Cd4Hg4Se7Te (Pmm2)

Cd4Hg4Se7Te was modelled from Cd4Zn4Se7Te (Pmm2; itself made from CdZnSe2 by substitution) by replacing Zn by Hg.

Structure relaxed by PBEsol in the program VASP. Also run on that structure: the hybrid HSE06 (VASP). Relaxed separately: the machine-learned potential PET-OMat-S.

Computing times, on virtual CPUs of a shared AMD EPYC server
Method | k-points | One run
PBEsol (VASP) | 7×4×3 | 4.4 min on 4 CPUs
r2SCAN (VASP) | 7×4×3 | 7.2 min on 8 CPUs
HSE06 (VASP) | 4×2×2 | 30 min on 16 CPUs
PET-OMat-S | n/a | under 1 s on 1 CPU
One run is the wall time to compute the 16-atom cell from scratch, at fixed geometry with those k-points, plus any analysis of its bands, orbitals and charges, which differs between methods.

Spin-orbit coupling is left out of the properties listed below, though the crystal holds Hg and Te.

Property | PBEsol | HSE06 | PET-OMat-S
Band gap (eV) | 0.00 | 0.46 | n/a
Formation energy (eV/atom) | −0.356 | n/a | −0.388
Volume per atom (Å³) | 29.31 | n/a | 31.13
Bulk modulus (GPa) | n/a | n/a | 41

It has no band gap in PBEsol.

At 0 K, PET-OMat-S finds no imaginary vibration in a supercell of 32 atoms.

Orthorhombic, Pmm2 (No. 25), with a = 4.367 Å, b = 8.736 Å, c = 12.294 Å
Hg 1c (1/2, 0, 0.2496), 1c (1/2, 0, 0.7551), 1d (1/2, 1/2, 0.2371), 1d (1/2, 1/2, 0.7499)
Se 1a (0, 0, 0.3753), 2h (1/2, 0.246, 0.1190), 1a (0, 0, 0.8775), 2h (1/2, 0.247, 0.6282), 1b (0, 1/2, 0.8755)
Cd 2g (0, 0.250, 0.9977), 2g (0, 0.239, 0.5068)
Te 1b (0, 1/2, 0.3767)